Crystal record: LaYTe2O2 (Aea2)

LaYTe2O2 was derived from LaSO (Cmce) by replacing S by Te, then replacing 50% of the La by Y in an ordered pattern.

Method
Structure relaxed by r2SCAN in the program VASP. Also run on that structure: the hybrid HSE06 (VASP). Relaxed separately: PBEsol (VASP).

Computing times, on virtual CPUs of a shared AMD EPYC server
Method | k-points | One run
r2SCAN (VASP) | 5×5×5 | 2.6 min on 6 CPUs
PBEsol (VASP) | 5×5×5 | 3.6 min on 2 CPUs
r2SCAN+rVV10 (VASP) | 5×5×5 | 9.2 min on 2 CPUs
SCAN+rVV10 (VASP) | 5×5×5 | 7.5 min on 2 CPUs
HSE06 (VASP) | 6×6×6 | 95 min on 16 CPUs
HSEsol (VASP) | 6×6×6 | 70 min on 16 CPUs
One run is the wall time to compute the 12-atom cell from scratch, at fixed geometry with those k-points, plus any analysis of its bands, orbitals and charges, which differs between methods. HSE06 (VASP) takes its exact exchange from every second k-point along each axis. HSEsol (VASP) takes its exact exchange from every second k-point along each axis.

HSE06 tends to make a metal's bands too wide and its moments too large, so a GGA is often nearer to measurement. The density of states is a broadened average over interpolated bands, and can be 20% or more from the value at the Fermi level itself. The k-mesh alone can make changes of about 3% in the density of states, so its trend here is hardly resolved.

Structure
The crystal is orthorhombic (Aea2). Its primitive cell in extended XYZ format, in Å:
12
Lattice="-7.5423 0.0551 0 -4.9964 -5.6503 0 0 0 6.2279" pbc="T T T"
O -3.8 -0.08 1.54
O -2.597 -2.775 4.688
O -10.07 -2.877 1.574
O -8.867 -5.573 4.654
Te -6.59 -1.868 4.104
Te -5.791 -3.657 2.124
Te -5.317 -4.721 5.238
Te -7.064 -0.804 0.99
Y -4.052 -1.808 0
Y -10.321 -4.606 3.114
La -2.247 -1.003 3.114
La -8.516 -3.8 0

Stability
At 0 K, the machine-learned potential SevenNet-0 finds no imaginary vibration in a supercell of 24 atoms. Its r2SCAN energy of mixing from LaTeO and YTeO in the Cmce structure is +12 meV/atom.

Properties
Formation energy (eV/atom): r2SCAN gives −2.558, PBEsol gives −2.378
Volume per atom (Å³): r2SCAN gives 22.26, PBEsol gives 21.51
Density of states within 0.4 eV of E_F (states/eV per atom): r2SCAN gives 0.19, HSE06 gives 0.13, PBEsol gives 0.23

It has no band gap in r2SCAN, and the states at the Fermi level are mainly Te p. It has none in HSE06 or HSEsol either.